Relaxed structures: SrFBr

Shear strain was applied to SrFBr between [001] and [110]. The strain is the decrease of the right angle between them, in hundredths of a radian. Indices refer to the conventional cell of the ordered crystal (P4/nmm). Only the atoms relaxed in the strained cells.

SrFBr (P4/nmm), relaxed in r2SCAN (GPAW):
{"group": "P4/nmm", "origin": 2, "cell": {"a": 4.217, "c": 7.438}, "sites": [["Br", "2c", 0.25, 0.25, 0.3499], ["F", "2a", 0.25, 0.75, 0], ["Sr", "2c", 0.25, 0.25, 0.8162]]}

SrFBr (P4/nmm), relaxed in LDA (SIESTA):
{"group": "P4/nmm", "origin": 2, "cell": {"a": 4.144, "c": 7.098}, "sites": [["Br", "2c", 0.25, 0.25, 0.3546], ["F", "2a", 0.25, 0.75, 0], ["Sr", "2c", 0.25, 0.25, 0.8133]]}

SrFBr (P4/nmm), +1.8% shear strain between [001] and [110], relaxed in PBEsol (VASP):
{"group": "C2/m", "cell": {"a": 5.918, "b": 5.918, "c": 7.288, "beta": 91.03}, "sites": [["Br", "4i", 0.2483, 0, 0.6459], ["F", "4g", 0, 0.2498, 0], ["Sr", "4i", 0.2477, 0.5, 0.8135]]}

SrFBr (P4/nmm), +1.8% shear strain between [001] and [110], relaxed in LDA (SIESTA):
{"group": "C2/m", "cell": {"a": 5.86, "b": 5.859, "c": 7.097, "beta": 91.03}, "sites": [["Br", "4i", 0.2482, 0, 0.6453], ["F", "4g", 0, 0.25, 0], ["Sr", "4i", 0.2477, 0.5, 0.8132]]}

SrFBr (P4/nmm), +3.6% shear strain between [001] and [110], relaxed in PBEsol (VASP):
{"group": "C2/m", "cell": {"a": 5.919, "b": 5.918, "c": 7.289, "beta": 92.06}, "sites": [["Br", "4i", 0.2467, 0, 0.6459], ["F", "4g", 0, 0.2496, 0], ["Sr", "4i", 0.2453, 0.5, 0.8135]]}

SrFBr (P4/nmm), +3.6% shear strain between [001] and [110], relaxed in LDA (SIESTA):
{"group": "C2/m", "cell": {"a": 5.86, "b": 5.859, "c": 7.098, "beta": 92.06}, "sites": [["Br", "4i", 0.2464, 0, 0.6453], ["F", "4g", 0, 0.2501, 0], ["Sr", "4i", 0.2454, 0.5, 0.8132]]}

SrFBr (P4/nmm), +5.4% shear strain between [001] and [110], relaxed in PBEsol (VASP):
{"group": "C2/m", "cell": {"a": 5.92, "b": 5.918, "c": 7.29, "beta": 93.09}, "sites": [["Br", "4i", 0.2451, 0, 0.6459], ["F", "4g", 0, 0.2494, 0], ["Sr", "4i", 0.2431, 0.5, 0.8135]]}

SrFBr (P4/nmm), +5.4% shear strain between [001] and [110], relaxed in r2SCAN (GPAW):
{"group": "C2/m", "cell": {"a": 5.967, "b": 5.964, "c": 7.44, "beta": 93.09}, "sites": [["Br", "4i", 0.2448, 0, 0.6501], ["F", "4g", 0, 0.2492, 0], ["Sr", "4i", 0.243, 0.5, 0.8162]]}

SrFBr (P4/nmm), +5.4% shear strain between [001] and [110], relaxed in LDA (SIESTA):
{"group": "C2/m", "cell": {"a": 5.862, "b": 5.859, "c": 7.1, "beta": 93.09}, "sites": [["Br", "4i", 0.2447, 0, 0.6454], ["F", "4g", 0, 0.2502, 0], ["Sr", "4i", 0.2431, 0.5, 0.8132]]}
